Cubic GdMn4P12 from first principles

The starting structure is that of GdFe4P12 (Im-3), with Fe replaced by Mn.

VASP relaxed the atoms and the lattice in PBE+U, with PBE PAW potentials (P, Mn_pv, Gd), a 520 eV cutoff, Gaussian smearing of 0.1 eV, U = 6 eV on Gd f and 5×5×5 k-points along the computed cell's own vectors. The spins are collinear and spin–orbit coupling is left out, so no moment has an orbital part. An atom's moment is the part within a sphere round it, so the atoms' moments needn't add up to the cell's. In a test, such moments on V to Ni lay typically 0.2 to 0.4 μB from measured ordered moments. In a test, a search of spin orders like the one below ended with antiparallel spins for three in four known antiferromagnets, and with parallel ones for seven in eight ferromagnets.

Computing times, on virtual CPUs of a shared Intel Xeon server
Method | k-points | Work | Runs | Total CPU time
PBE+U (VASP) | 5×5×5 | 1 cell of 17 atoms, relaxed | 4 | 56 min
A total includes any relaxation, mostly from another method's geometry, and further runs for band edges, spin states, other properties or references, whose cells and meshes can differ.

The PBE+U formation energy is against the pure elements, each relaxed by the same method, and has no fitted corrections. In a test on known compounds, such values lay typically 0.05 eV per atom from measured enthalpies, and over 0.18 in one case of ten. It doesn't show whether the crystal is stable against other compounds.

The crystal is cubic (Im-3). Its 17-atom cell in extended XYZ format, in Å:
17
Lattice="-3.965 3.965 3.965 3.965 -3.965 3.965 3.965 3.965 -3.965" pbc="T T T"
P 3.965 2.801 1.167
P 0 1.164 2.798
P 0 1.164 5.132
P 3.965 2.801 -1.167
P -1.167 3.965 2.801
P 5.132 0 1.164
P 2.798 0 1.164
P 1.167 3.965 2.801
P 1.164 5.132 0
P 2.801 -1.167 3.965
P 1.164 2.798 0
P 2.801 1.167 3.965
Mn -1.983 1.983 1.983
Mn 1.983 -1.983 1.983
Mn 1.983 1.983 -1.983
Mn 1.983 1.983 1.983
Gd 0 0 0

Spin moments in μB, in the same order of atoms:
PBE+U: 0.03 0.03 0.03 0.03 0.03 0.03 0.03 0.03 0.03 0.03 0.03 0.03 −1.36 −1.36 −1.36 −1.36 6.95

Net spin moment of the 17-atom cell: PBE+U gives 2.18 μB
Formation energy: PBE+U gives −0.479 eV/atom
Volume: PBE+U gives 14.67 Å³ per atom

In PBE+U the state given has antiparallel spins that don't cancel, and no gap or one of under 0.1 eV. Its spins started with sizes of 4 μB on Mn and 7 μB on Gd. The crystal was first relaxed from a start with the spin of Gd opposed to those of the 3d metals, and two other patterns of signs were then tried at that geometry. The first state is the one given. The nearest other had parallel spins, with a net moment of 11.79 μB for this cell, and lay 21 meV per atom of Gd or Mn above it. An order that wasn't tried may lie lower. The relaxation kept the symmetry of the atoms and their starting spins. Any distortions of under 0.02 Å were then averaged out.